Crystal record: HfMnAg (I4mm)

This crystal was built from HfZrAg (I4mm) by replacing Zr by Mn.

PBEsol: plane-wave DFT (VASP), gave the structure
HSE06: hybrid DFT (VASP), at the PBEsol geometry
MACE-MPA-0: machine-learned potential, relaxed for itself

Computing times, on virtual CPUs of a shared Intel Xeon server
Method | k-points | One run
PBEsol (VASP) | 12×12×12 | not given
MS-PBEl (VASP) | 12×12×12 | not given
HSE06 (VASP) | 10×10×10 | not given
RPA@PBEsol (VASP) | n/a | not given
MACE-MPA-0 | n/a | under 1 s on 1 CPU
PBEsol+DMFT (w2dynamics) | 14×14×14 | 5.8 min on 6 CPUs
One run is the wall time to compute the 3-atom cell from scratch, at fixed geometry with those k-points, plus any analysis of its bands, orbitals and charges, which differs between methods. HSE06 (VASP) takes its exact exchange from every second k-point along each axis. The RPA's time for a cell covers about twenty starts of its program, on the primitive cell and several k-meshes, which count as one run. DMFT's k-points and times are for primitive cells, which can have fewer atoms, and one run covers its bands and all the iterations of its loop.

The cell's proportions changed by 34% as it relaxed. The formation energy's elemental references include antiferromagnetic fcc Mn. HSE06 tends to make a metal's bands too wide and its moments too large, so a GGA is often nearer to measurement. The density of states is a broadened average over interpolated bands, and can be 20% or more from the value at the Fermi level itself. Bulk HfMnAg was computed with parallel spins. At its relaxed geometry under PBEsol, the lower of two antiparallel starts ends about 35 meV per magnetic atom higher, and no other order was tried.

The crystal is tetragonal (I4mm). Its primitive cell in JSON:
{"lattice_angstrom": [[0.0, -3.3119, 0.0], [-3.3119, 0.0, 0.0], [1.6559, -1.6559, -4.5671]], "species": ["Mn", "Ag", "Hf"], "fractional": [[0.3327, 0.6673, 0.3346], [0.6691, 0.3309, 0.6617], [0.987, 0.013, 0.0259]]}

Formation energy (eV/atom): PBEsol gives 0.098, MACE-MPA-0 gives 0.066
Spin moment per atom (μB): PBEsol gives 0.89, HSE06 gives 1.04
Volume per atom (Å³): PBEsol gives 16.70, MACE-MPA-0 gives 17.67
Bulk modulus (GPa): MACE-MPA-0 gives 99
Density of states at E_F (states/eV per atom): PBEsol gives 0.84, HSE06 gives 0.41

It has no band gap in PBEsol, and the states at the Fermi level are mainly Mn d and Hf d. It has none in HSE06 either. r2SCAN in the program VASP has no result, as it relaxes the crystal to another structure. Dynamical mean-field theory (PBEsol+DMFT in w2dynamics; U = 6 eV and J = 0.76 eV on Mn d) describes the paramagnet at 600 K. Such results depend on U and J. The paramagnet is a bad metal, in which d electrons of Mn scatter too strongly to form quasiparticles, so it has no mass enhancement. It has unscreened d moments of up to 2.7 μB.

At 0 K, PBEsol finds almost no stiffness against one strain. In PBEsol it is unstable against its elements. The RPA's numerical error is about 5 meV per atom in a crystal with a clear gap and 15 in one without (40 in a magnetic metal), or at times three times that, so it doesn't resolve smaller differences. Its formation energies count from magnetic elements whose own energies can be 0.1 to 0.2 eV per atom off. In RPA@PBEsol (VASP), at the PBEsol geometry and so with some strain energy, this crystal's formation energy from the elements is 0.056 eV/atom.